Relaxed structures: SrCu2As2

Films of SrCu2As2 with (100) faces were cut to different thicknesses. Each has the bulk's composition, and bare surfaces. Indices refer to the conventional cell of the ordered crystal (P4/nmm). The in-plane lattice was held at the bulk's, and all atoms relaxed.

SrCu2As2 (P4/nmm), relaxed in r2SCAN:
{"group": "P4/nmm", "origin": 2, "cell": {"a": 4.308, "c": 10.032}, "sites": [["As", "2b", 0.25, 0.75, 0.5], ["As", "2c", 0.25, 0.25, 0.131], ["Cu", "2a", 0.25, 0.75, 0], ["Cu", "2c", 0.25, 0.25, 0.3748], ["Sr", "2c", 0.25, 0.25, 0.754]]}

SrCu2As2 (P4/nmm), relaxed in PBEsol:
{"group": "P4/nmm", "origin": 2, "cell": {"a": 4.26, "c": 9.964}, "sites": [["As", "2b", 0.25, 0.75, 0.5], ["As", "2c", 0.25, 0.25, 0.1305], ["Cu", "2a", 0.25, 0.75, 0], ["Cu", "2c", 0.25, 0.25, 0.373], ["Sr", "2c", 0.25, 0.25, 0.7545]]}

The (100) surface of SrCu2As2 (P4/nmm), 4.2 Å film, relaxed in r2SCAN:
10
Lattice="4.3082 0 0 0 10.033 0 0 0 15.1237" pbc="T T F"
As 2.154 4.899 6.168
Sr 0 7.217 6.446
As 0 1.478 6.646
Cu 0 3.98 6.68
Cu 2.154 0.328 6.94
Cu 0 9.705 8.184
Cu 2.154 6.053 8.444
As 2.154 8.555 8.477
Sr 2.154 2.816 8.678
As 0 5.134 8.956

The (100) surface of SrCu2As2 (P4/nmm), 4.2 Å film, relaxed in PBEsol:
10
Lattice="4.2602 0 0 0 9.9644 0 0 0 15.1237" pbc="T T F"
As 2.13 4.872 6.186
Sr 0 7.172 6.461
As 0 1.477 6.632
Cu 0 3.94 6.689
Cu 2.13 0.32 6.943
Cu 0 9.644 8.18
Cu 2.13 6.025 8.435
As 2.13 8.487 8.491
Sr 2.13 2.792 8.663
As 0 5.092 8.938

The (100) surface of SrCu2As2 (P4/nmm), 6.4 Å film, relaxed in r2SCAN:
15
Lattice="4.3082 0 0 0 10.033 0 0 0 17.2473" pbc="T T F"
As 2.154 5.023 6.322
As 0 1.248 6.41
Cu 0 3.741 6.484
Sr 0 7.478 6.489
Cu 2.154 0.211 6.864
Cu 0 0.062 8.624
Sr 2.154 2.642 8.624
As 0 4.996 8.624
Cu 2.154 6.091 8.624
As 2.154 8.587 8.624
Cu 2.154 0.211 10.383
As 0 1.248 10.838
Cu 0 3.741 10.763
Sr 0 7.478 10.758
As 2.154 5.023 10.925

The (100) surface of SrCu2As2 (P4/nmm), 6.4 Å film, relaxed in PBEsol:
15
Lattice="4.2602 0 0 0 9.9644 0 0 0 17.2473" pbc="T T F"
As 0 1.248 6.416
As 2.13 4.983 6.357
Cu 0 3.705 6.506
Sr 0 7.429 6.513
Cu 2.13 0.203 6.868
Cu 0 0.062 8.624
Sr 2.13 2.616 8.624
As 0 4.958 8.624
Cu 2.13 6.079 8.624
As 2.13 8.534 8.624
Cu 2.13 0.203 10.379
Cu 0 3.705 10.741
Sr 0 7.429 10.735
As 0 1.248 10.832
As 2.13 4.983 10.89

The (100) surface of SrCu2As2 (P4/nmm), 8.5 Å film, relaxed in r2SCAN:
20
Lattice="4.3082 0 0 0 10.033 0 0 0 19.371" pbc="T T F"
As 2.154 5.007 6.192
As 0 1.268 6.448
Cu 0 3.793 6.435
Sr 0 7.492 6.469
Cu 2.154 0.197 6.847
Cu 2.154 6.143 8.439
Cu 0 0.034 8.603
Sr 2.154 2.622 8.579
As 0 4.99 8.621
As 2.154 8.634 8.611
As 0 1.399 10.76
As 2.154 5.043 10.75
Sr 0 7.411 10.792
Cu 2.154 9.999 10.768
Cu 0 3.89 10.932
Cu 0 9.836 12.524
Sr 2.154 2.541 12.902
Cu 2.154 6.24 12.936
As 2.154 8.765 12.923
As 0 5.026 13.178

The (100) surface of SrCu2As2 (P4/nmm), 8.5 Å film, relaxed in PBEsol:
20
Lattice="4.2602 0 0 0 9.9644 0 0 0 19.371" pbc="T T F"
As 2.13 4.961 6.282
As 0 1.259 6.466
Cu 0 3.731 6.48
Sr 0 7.456 6.52
Cu 2.13 0.185 6.857
Cu 2.13 6.133 8.498
Cu 0 0.035 8.623
Sr 2.13 2.589 8.6
As 0 4.964 8.609
As 2.13 8.582 8.633
As 0 1.382 10.738
Cu 2.13 9.929 10.747
As 2.13 5 10.762
Sr 0 7.376 10.771
Cu 0 3.831 10.873
Cu 0 9.78 12.514
Sr 2.13 2.509 12.851
Cu 2.13 6.233 12.891
As 2.13 8.705 12.905
As 0 5.003 13.089

The (100) surface of SrCu2As2 (P4/nmm), 10.6 Å film, relaxed in r2SCAN:
25
Lattice="4.3082 0 0 0 10.033 0 0 0 21.4947" pbc="T T F"
As 2.154 4.965 6.331
As 0 1.179 6.394
Cu 0 3.634 6.446
Sr 0 7.612 6.489
Cu 2.154 0.178 6.821
As 0 5.037 8.417
Cu 2.154 6.196 8.529
Cu 0 0.054 8.636
Sr 2.154 2.568 8.62
As 2.154 8.655 8.637
Cu 2.154 0.013 10.747
As 0 1.369 10.747
Cu 0 3.834 10.747
As 2.154 5.041 10.747
Sr 0 7.499 10.747
Cu 0 0.054 12.859
Sr 2.154 2.568 12.874
As 2.154 8.655 12.858
Cu 2.154 6.196 12.966
As 0 5.037 13.077
Cu 2.154 0.178 14.674
Cu 0 3.634 15.049
Sr 0 7.612 15.005
As 0 1.179 15.1
As 2.154 4.965 15.163

The (100) surface of SrCu2As2 (P4/nmm), 10.6 Å film, relaxed in PBEsol:
25
Lattice="4.2602 0 0 0 9.9644 0 0 0 21.4947" pbc="T T F"
As 0 1.187 6.425
As 2.13 4.926 6.393
Cu 0 3.614 6.495
Sr 0 7.549 6.537
Cu 2.13 0.168 6.84
As 0 4.998 8.477
Cu 0 0.051 8.649
Sr 2.13 2.54 8.641
Cu 2.13 6.179 8.562
As 2.13 8.605 8.662
Cu 2.13 0.014 10.747
As 0 1.348 10.747
Cu 0 3.781 10.747
As 2.13 5.004 10.747
Sr 0 7.463 10.747
Cu 0 0.051 12.845
As 2.13 8.605 12.833
Sr 2.13 2.54 12.854
Cu 2.13 6.179 12.933
As 0 4.998 13.017
Cu 2.13 0.168 14.654
Cu 0 3.614 14.999
Sr 0 7.549 14.957
As 0 1.187 15.07
As 2.13 4.926 15.101
